Relaxed structures: WMoSTe3

In WMoSTe3, every Mo atom was replaced by Ti or Hf. Each began in the structure of WMoSTe3, and the atoms and the lattice relaxed within its symmetry.

WHfSTe3 (P-3m1), held on the lattice of WMoSTe3, relaxed in rev-vdW-DF2 (VASP):
{"group": "P-3m1", "cell": {"a": 3.441, "c": 27.351}, "sites": [["Hf", "2d", "1/3", "2/3", 0.8953], ["S", "2d", "1/3", "2/3", 0.0503], ["Te", "2d", "1/3", "2/3", 0.1825], ["Te", "2d", "1/3", "2/3", 0.5602], ["Te", "2d", "1/3", "2/3", 0.6961], ["W", "2d", "1/3", "2/3", 0.3719]]}
